K3Co2Nb3O12 (P-62m)

The starting structure is that of K3B2Nb3O12 (P-62m), with B replaced by Co.

Method
VASP relaxed the atoms and the lattice in PBE+U, with PBE PAW potentials (O, K_sv, Co, Nb_pv), a 520 eV cutoff, Gaussian smearing of 0.05 eV, U = 3.32 eV on Co d and 3×3×6 k-points along the computed cell's own vectors. r2SCAN was run once at that geometry, with no U, from the same starting spins. The spins are collinear and spin–orbit coupling is left out, so no moment has an orbital part. An atom's moment is the part within a sphere round it, so the atoms' moments needn't add up to the cell's. In a test, such moments on V to Ni lay typically 0.2 to 0.4 μB from measured ordered moments. In a test, a search of spin orders like the one below ended with antiparallel spins for three in four known antiferromagnets, and with parallel ones for seven in eight ferromagnets.

Computing times, on virtual CPUs of a shared Intel Xeon server
Method | k-points | Work | Runs | Total CPU time
PBE+U (VASP) | 3×3×6 | 1 cell of 20 atoms, relaxed | 18 | 4.3 h
r2SCAN (VASP) | 3×3×6 | 1 cell of 20 atoms, fixed geometry | 1 | 35 min
A total includes any relaxation, mostly from another method's geometry, and further runs for band edges, spin states, other properties or references, whose cells and meshes can differ.

A machine-learned potential finds that the relaxed structure, once disturbed, distorts and gains about 9 meV per atom or more. The PBE+U formation energy is against the pure elements, each relaxed by the same method but with no U on Co. It includes the fitted corrections of Wang et al. (2021) that the Materials Project uses: −0.687 eV for each O and −1.638 eV for each Co. In a test on known compounds, such values lay typically 0.05 eV per atom from measured enthalpies, and over 0.18 in one case of ten. It doesn't show whether the crystal is stable against other compounds.

Structure
The crystal is hexagonal (P-62m). Its 20-atom cell in extended XYZ format, in Å:
20
Lattice="9.6146 0 0 -4.8073 8.3265 0 0 0 3.9599" pbc="T T T"
O -1.71 5.888 0
O 5.955 1.463 0
O 5.37 4.425 0
O 3.097 2.438 0
O 0.563 3.901 0
O 1.147 6.863 0
O 7.268 0 1.98
O 1.174 2.033 1.98
O -3.634 6.294 1.98
O 1.635 0 0
O 3.99 6.911 0
O -0.817 1.416 0
K 3.698 0 1.98
K 2.958 5.124 1.98
K -1.849 3.203 1.98
Co 4.807 2.775 0
Co 0 5.551 0
Nb 7.405 0 0
Nb 1.105 1.914 0
Nb -3.702 6.413 0

Spin moments in μB, in the same order of atoms:
PBE+U: −0.26 0.26 0.26 0.26 −0.26 −0.26 0.00 0.00 0.00 0.00 0.00 0.00 0.00 0.00 0.00 2.85 −2.85 0.00 0.00 0.00
r2SCAN: −0.29 0.29 0.29 0.29 −0.29 −0.29 0.00 0.00 0.00 0.00 0.00 0.00 0.00 0.00 0.00 2.80 −2.80 0.00 0.00 0.00

Results
Net spin moment of the 20-atom cell: PBE+U gives 0.00 μB, r2SCAN gives 0.00 μB
Formation energy: PBE+U gives −2.381 eV/atom
Volume: PBE+U gives 15.85 Å³ per atom

In PBE+U the state given has antiparallel spins that cancel, and a gap at the computed k-points. Its spins started with sizes of 4 μB on Co. The crystal was first relaxed from a start with parallel spins, and one other pattern of signs was then tried at that geometry. That lay 3 meV per atom of Co below the first state, so it was relaxed in its turn and is the one given. The first had parallel spins, with a net moment of 8.00 μB for this cell. So small a difference leaves the true order open. The relaxation kept the symmetry of the atoms and their starting spins. Any distortions of under 0.02 Å were then averaged out.